Computed properties of WNb2C3 (Cm)

This crystal was derived from WMo2C3 (Cm; itself made from MoC by substitution) by replacing Mo by Nb.

Method
r2SCAN: meta-GGA DFT, gave the structure
HSE06: hybrid DFT, relaxed for itself

Computing times, on virtual CPUs of a shared Intel Xeon server
Method | k-points | One run
r2SCAN | 14×14×7 | 2 min on 2 CPUs
r2SCAN+SOC | 14×14×7 | 2.2 min on 6 CPUs
HSE06 | 11×11×6 | 2.1 min on 4 CPUs
HSE12 | 11×11×6 | 2.7 min on 4 CPUs
One run is the wall time to compute the 6-atom cell from scratch, at fixed geometry with those k-points, plus any analysis of its bands, orbitals and charges, which differs between methods.

The formation energy's elemental references include diamond-cubic C. The plasma energy is the unscreened one, from the bands' slopes on the Fermi surface, which was sampled on a fine grid of its own, and not on the k-mesh. It is not the plasmon's energy, which is shifted by transitions between bands. Among metals that have been measured, Drude fits to optical data mostly come within 10% of such values for simple and noble metals. They are up to about 40% lower for transition metals and their compounds, and lower still for strongly correlated ones. The mean over directions is a root mean square. Spin-orbit coupling can matter with W: in tests on metals with 5d elements, it lowered the plasma energy by 5% typically and 17% at most. The resistivity is only the part that phonons cause in a perfect, ordered crystal, by the Boltzmann equation with harmonic phonons and no thermal expansion. In tests, half of 74 compounds measured 1.1 to 2 times r2SCAN's value, or 1.2 to 2.1 times PBEsol's, in part from their defects. A quarter measured more, carbides often several times as much, and a few about a third less than was computed. Spin-orbit coupling is left out, and can matter with W: in tests with Ta, W, Re, Ir and Pt, leaving it out put the resistivity 4 to 36% low. With a mean free path under about 3 nm a real metal's resistivity begins to saturate. That is left out, and may be why PBEsol puts titanium's and vanadium's about 25% high. Vanadium's is 60% high in r2SCAN, which makes its coupling too strong. The mean over directions is the inverse of the mean conductivity, and is near a polycrystal's value. HSE06 tends to make a metal's bands too wide and its moments too large, so a GGA is often nearer to measurement.

Structure
data_WNb2C3
_symmetry_space_group_name_H-M 'Cm'
_symmetry_Int_Tables_number 8
_cell_length_a 7.686
_cell_length_b 3
_cell_length_c 5.977
_cell_angle_alpha 90
_cell_angle_beta 103.28
_cell_angle_gamma 90
loop_
_atom_site_label
_atom_site_fract_x
_atom_site_fract_y
_atom_site_fract_z
C1 0.9407 0 0.5994
C2 0.6156 0 0.2821
C3 0.277 0 0.9508
Nb1 0.9978 0 0.006
Nb2 0.6683 0 0.6623
W1 0.3339 0 0.3327

Stability
At 0 K, r2SCAN finds no imaginary vibration in a supercell of 300 atoms.

Properties
Property | Method and value
Formation energy (eV/atom) | r2SCAN gives −0.231, HSE06 gives −0.196
Volume per atom (Å³) | r2SCAN gives 11.18, HSE06 gives 11.01
Resistivity from phonons at 300 K (mean over directions), in μΩ cm | r2SCAN gives 57.5
Drude plasma energy (mean over directions), in eV | r2SCAN gives 4.21

It has no band gap in r2SCAN, and the states at the Fermi level are mainly Nb d and W d. It has none in HSE06 or HSE12 either. PBEsol in a DFT program disagrees on the resistivity from phonons at 300 K (mean over directions), giving 39.1 μΩ cm.